Relaxed structures: Cr4GeSe8

In Cr4GeSe8, one Cr atom in 8 (site 2 of 2) was replaced by Mn or Pb. All runs used one cell of 26 atoms, in which the atoms and the lattice relaxed.

Cr4GeSe8 (R-3m), spin-polarized, relaxed in r2SCAN:
{"group": "R-3m", "cell": {"a": 7.183, "c": 19.189}, "sites": [["Cr", "3a", 0, 0, 0], ["Cr", "9e", 0, 0.5, 0], ["Ge", "3b", 0, 0, 0.5], ["Se", "6c", 0, 0, 0.2582], ["Se", "18h", 0.0022, 0.5011, 0.2583]]}

Cr4GeSe8 (R-3m), spin-polarized, relaxed in PBEsol:
{"group": "R-3m", "cell": {"a": 7.031, "c": 19.164}, "sites": [["Cr", "3a", 0, 0, 0], ["Cr", "9e", 0, 0.5, 0], ["Ge", "3b", 0, 0, 0.5], ["Se", "6c", 0, 0, 0.2588], ["Se", "18h", 0.0011, 0.5006, 0.2585]]}

Mn substituting for Cr (site 2 of 2) in Cr4GeSe8 (R-3m), 1 in 8, spin-polarized, relaxed in r2SCAN:
{"group": "C2/m", "cell": {"a": 12.458, "b": 7.199, "c": 13.462, "beta": 107.87}, "sites": [["Cr", "2a", 0, 0, 0], ["Cr", "2b", 0, 0.5, 0], ["Cr", "2d", 0, 0.5, 0.5], ["Cr", "4e", 0.25, 0.25, 0], ["Cr", "4f", 0.25, 0.25, 0.5], ["Ge", "4i", 0.2448, 0.5, 0.2465], ["Mn", "2c", 0, 0, 0.5], ["Se", "4i", 0.1284, 0, 0.3888], ["Se", "4i", 0.1293, 0.5, 0.8874], ["Se", "4i", 0.1305, 0, 0.8877], ["Se", "4i", 0.1309, 0.5, 0.3875], ["Se", "8j", 0.1199, 0.2464, 0.6107], ["Se", "8j", 0.1213, 0.2514, 0.1126]]}

Mn substituting for Cr (site 2 of 2) in Cr4GeSe8 (R-3m), 1 in 8, spin-polarized, relaxed in PBEsol:
{"group": "C2/m", "cell": {"a": 12.195, "b": 7.051, "c": 13.384, "beta": 107.7}, "sites": [["Cr", "2a", 0, 0, 0], ["Cr", "2b", 0, 0.5, 0], ["Cr", "2d", 0, 0.5, 0.5], ["Cr", "4e", 0.25, 0.25, 0], ["Cr", "4f", 0.25, 0.25, 0.5], ["Ge", "4i", 0.2477, 0.5, 0.2484], ["Mn", "2c", 0, 0, 0.5], ["Se", "4i", 0.1282, 0, 0.3888], ["Se", "4i", 0.1294, 0.5, 0.8881], ["Se", "4i", 0.1298, 0, 0.8877], ["Se", "4i", 0.1302, 0.5, 0.3877], ["Se", "8j", 0.1199, 0.2467, 0.611], ["Se", "8j", 0.1211, 0.2506, 0.1124]]}

Pb substituting for Cr (site 2 of 2) in Cr4GeSe8 (R-3m), 1 in 8, spin-polarized, relaxed in r2SCAN:
{"group": "C2/m", "cell": {"a": 12.784, "b": 7.362, "c": 13.226, "beta": 108.71}, "sites": [["Cr", "2a", 0, 0, 0], ["Cr", "2b", 0, 0.5, 0], ["Cr", "2d", 0, 0.5, 0.5], ["Cr", "4e", 0.25, 0.25, 0], ["Cr", "4f", 0.25, 0.25, 0.5], ["Ge", "4i", 0.245, 0.5, 0.2502], ["Pb", "2c", 0, 0, 0.5], ["Se", "4i", 0.1299, 0.5, 0.8898], ["Se", "4i", 0.1309, 0.5, 0.3868], ["Se", "4i", 0.1315, 0, 0.8888], ["Se", "4i", 0.1389, 0, 0.3819], ["Se", "8j", 0.1215, 0.2539, 0.1111], ["Se", "8j", 0.1352, 0.2758, 0.6232]]}

Pb substituting for Cr (site 2 of 2) in Cr4GeSe8 (R-3m), 1 in 8, spin-polarized, relaxed in PBEsol:
{"group": "C2/m", "cell": {"a": 12.515, "b": 7.194, "c": 13.131, "beta": 108.36}, "sites": [["Cr", "2a", 0, 0, 0], ["Cr", "2b", 0, 0.5, 0], ["Cr", "2d", 0, 0.5, 0.5], ["Cr", "4e", 0.25, 0.25, 0], ["Cr", "4f", 0.25, 0.25, 0.5], ["Ge", "4i", 0.2496, 0, 0.7473], ["Pb", "2c", 0, 0, 0.5], ["Se", "4i", 0.1299, 0.5, 0.8892], ["Se", "4i", 0.13, 0.5, 0.3874], ["Se", "4i", 0.1307, 0, 0.8882], ["Se", "4i", 0.1419, 0, 0.3807], ["Se", "8j", 0.1209, 0.2523, 0.1114], ["Se", "8j", 0.1374, 0.2812, 0.6251]]}
